Monoclinic SrGeV2O8 from first principles

The starting structure is a calculated one, made by putting other elements into a structure from the Materials Project or the Crystallography Open Database and relaxing it with the learned potential PET-OMat.

How was it computed?
We optimised the atoms and lattice with plane-wave HSE06 in VASP, keeping the symmetry. For comparison we relaxed it with r2SCAN (VASP) and the machine-learned potential PET-OMat-S.

Computing times, on virtual CPUs of a shared Intel Xeon server
Method | k-points | One run
HSE06 (VASP) | 3×3×2 | 5.1 min on 8 CPUs
r2SCAN (VASP) | 5×5×4 | 3 min on 4 CPUs
TPSS (VASP) | 5×5×4 | 5.7 min on 1 CPU
MGGAC (VASP) | 5×5×4 | 3.3 min on 2 CPUs
HSEsol (VASP) | 3×3×2 | 3.1 min on 8 CPUs
PET-OMat-S | n/a | under 1 s on 1 CPU
One run is the wall time to compute the 12-atom cell from scratch, at fixed geometry with those k-points, plus any analysis of its bands, orbitals and charges, which differs between methods. Semilocal runs correct the energies, forces and stresses of HSE06 (VASP) for a coarse k-mesh, and a single run's time leaves them out.

The HSE06 k-mesh is coarse, which can put its gap about 0.1 eV off.

What does the calculation predict?
Property | Method and value
Band gap (eV) | HSE06 gives 4.68, r2SCAN gives 3.37
Formation energy (eV/atom) | HSE06 gives −2.488, r2SCAN gives −2.605
Volume per atom (Å³) | HSE06 gives 13.97, r2SCAN gives 13.80, PET-OMat-S gives 14.57
Bulk modulus (GPa) | PET-OMat-S gives 61
Harmonic-mean hole mass (m_e) | r2SCAN gives 1.89

In HSE06 the gap is indirect; the valence edge is mainly O p.

What is known of its stability?
At 0 K, PET-OMat-S finds no imaginary vibration in a supercell of 48 atoms.

Where are the atoms?
The crystal is monoclinic (C2/m). Its primitive cell in extended XYZ format, in Å:
12
Lattice="4.2523 -2.7526 -0.0109 4.2523 2.7526 -0.0109 -0.2184 0 7.1615" pbc="T T T"
O 1.719 0 3.938
O 6.567 0 3.201
O 2.343 0 6.602
O 5.943 0 0.538
O 4.386 -1.456 2.221
O 3.901 1.456 4.919
O 3.901 -1.456 4.919
O 4.386 1.456 2.221
V 2.943 0 5.079
V 5.343 0 2.06
Ge -0.109 0 3.581
Sr 0 0 0

Sr has 6 O at 2.58 to 2.62 Å; V has 4 O at 1.64 to 1.75 Å; Ge has 6 O at 1.86 to 1.89 Å.